Relaxed structures: CoNiSi2

Films of CoNiSi2 with (010) faces were cut to different thicknesses. Each has the bulk's composition, and bare surfaces. Indices refer to the conventional cell of the ordered crystal (Pmn21). The in-plane lattice was held at the bulk's, and all atoms relaxed.

CoNiSi2 (Pmn21), relaxed in r2SCAN (VASP):
{"group": "Pmn2_1", "cell": {"a": 3.173, "b": 5.132, "c": 5.734}, "sites": [["Co", "2a", 0, 0.7551, 0.805], ["Ni", "2a", 0, 0.2568, 0.6933], ["Si", "2a", 0, 0.4301, 0.0744], ["Si", "2a", 0, 0.9362, 0.4273]]}

The (010) surface of CoNiSi2 (Pmn21), 5.2 Å film, relaxed in r2SCAN (VASP):
8
Lattice="5.7337 0 0 0 3.1737 0 0 0 17.4598" pbc="T T F"
Si 2.452 1.587 6.611
Ni 4.595 1.587 7.417
Co 1.121 0 7.469
Si 3.3 0 8.378
Si 0.433 1.587 9.082
Ni 1.728 0 10.043
Co 3.988 1.587 9.991
Si 5.319 0 10.848

The (010) surface of CoNiSi2 (Pmn21), 10.3 Å film, relaxed in r2SCAN (VASP):
16
Lattice="5.7337 0 0 0 3.1737 0 0 0 22.629" pbc="T T F"
Si 2.443 1.587 6.655
Ni 4.595 1.587 7.432
Co 1.112 0 7.518
Si 3.315 0 8.375
Si 0.405 1.587 9.062
Co 3.982 1.587 10.021
Ni 1.769 0 10.051
Si 5.312 0 10.945
Si 2.446 1.587 11.684
Co 1.116 0 12.608
Ni 4.636 1.587 12.578
Si 3.271 0 13.567
Si 0.449 1.587 14.254
Co 3.979 1.587 15.111
Ni 1.728 0 15.197
Si 5.31 0 15.974

The (010) surface of CoNiSi2 (Pmn21), 15.5 Å film, relaxed in r2SCAN (VASP):
24
Lattice="5.7337 0 0 0 3.1737 0 0 0 27.7982" pbc="T T F"
Si 2.439 1.587 6.676
Co 1.11 0 7.535
Ni 4.59 1.587 7.451
Si 3.315 0 8.393
Si 0.406 1.587 9.069
Co 3.985 1.587 10.049
Ni 1.769 0 10.076
Si 5.317 0 10.96
Si 2.438 1.587 11.688
Co 1.123 0 12.647
Ni 4.627 1.587 12.589
Si 3.284 0 13.564
Si 0.417 1.587 14.234
Ni 1.76 0 15.21
Co 3.99 1.587 15.151
Si 5.305 0 16.11
Si 2.45 1.587 16.838
Co 1.118 0 17.749
Ni 4.636 1.587 17.723
Si 3.273 0 18.73
Si 0.448 1.587 19.406
Ni 1.723 0 20.347
Co 3.977 1.587 20.263
Si 5.306 0 21.122
